InAlO3 (Pmn21)

InAlO3 was built from GaAlO3 (Pmn21; itself made from Al2O3 by substitution) by replacing Ga by In.

Method
Our DFT code relaxed the cell in HSE06, with our DFT code's soft PAW datasets, plane waves to 420 eV, Gaussian smearing of 0.02 eV. A copy was also relaxed with r2SCAN (our DFT code) and the machine-learned potential SevenNet-0.

Computing times, on virtual CPUs of a shared AMD EPYC server
Method | k-points | One run
HSE06 (our DFT code) | 9×6×3 | 2.6 min on 2 CPUs
HSE06 (VASP) | 5×4×2 | not given
r2SCAN (our DFT code) | 9×6×3 | 70 s on 1 CPU
r2SCAN (our DFT code, second run) | 9×6×3 | 55 s on 1 CPU
HLE17 (VASP) | 9×6×3 | not given
DD-PBE0 (our DFT code) | 5×3×2 | 95 s on 1 CPU
HSE06+BSE (VASP) | 10×6×3 | not given
SevenNet-0 | n/a | under 1 s on 1 CPU
One run is the wall time to compute the 10-atom cell from scratch, at fixed geometry with those k-points, plus any analysis of its bands, orbitals and charges, which differs between methods. One run of DD-PBE0 (our DFT code) leaves out the run for its permittivity. Semilocal runs correct the energies, forces and stresses of HSE06 (VASP) for a coarse k-mesh, and a single run's time leaves them out. The time of a method with +BSE in its name includes its semilocal bands and screening, but not the run whose gap it borrows.

A machine-learned potential finds that this structure, once disturbed, distorts and gains at least 183 meV per atom.

Structure
Orthorhombic, Pmn21 (No. 31), with a = 3.206 Å, b = 4.996 Å, c = 10.457 Å
O 2a (0, 0.530, 0.7350), 2a (0, 0.775, 0.9879), 2a (0, 0.022, 0.2812)
Al 2a (0, 0.827, 0.8294)
In 2a (0, 0.677, 0.1665)

Al has 4 O at 1.68 to 1.84 Å; In has 4 O at 1.93 to 2.10 Å.

Properties
Property | HSE06 | r2SCAN | SevenNet-0
Band gap (eV) | 3.17 | 2.02 | n/a
Formation energy (eV/atom) | −2.127 | −2.263 | −2.100
Volume per atom (Å³) | 16.75 | 16.14 | 17.34
Harmonic-mean electron mass (m_e) | n/a | 0.388 | n/a
Highest TO phonon at Γ (cm⁻¹) | n/a | n/a | 1028

In HSE06 the gap is direct; the valence edge is mainly O p; the conduction edge is mainly In s and O s. The hybrid DD-PBE0 in our DFT code disagrees on the band gap, giving 4.96 eV. Local-orbital BLYP in the program SIESTA disagrees on the band gap, giving 1.19 eV. Excitons were added by the Bethe-Salpeter equation (HSE06+BSE, in VASP), on r2SCAN bands moved rigidly to the gap of HSE06. In tests, such excitons' binding energies lay 10 to 90% above those of published calculations. The ions are held still. In a polar crystal their screening weakens the real binding, at times severalfold if it is well under 1 eV. HSE06's gap is often 1 to 3 eV too narrow in a wide-gap crystal, and about 1 eV in a thin film, which puts the excitons too low by as much, and an index up to 15% too high. In HSE06+BSE, the lowest direct exciton's binding energy is 0.87 eV and the lowest bright exciton's energy is 2.36 eV. The binding energy counts from the smallest direct gap, and that exciton is dark or weak.

Stability
At 0 K, PBEsol in our DFT code finds it unstable, with imaginary vibration at the zone centre (down to 103i cm⁻¹).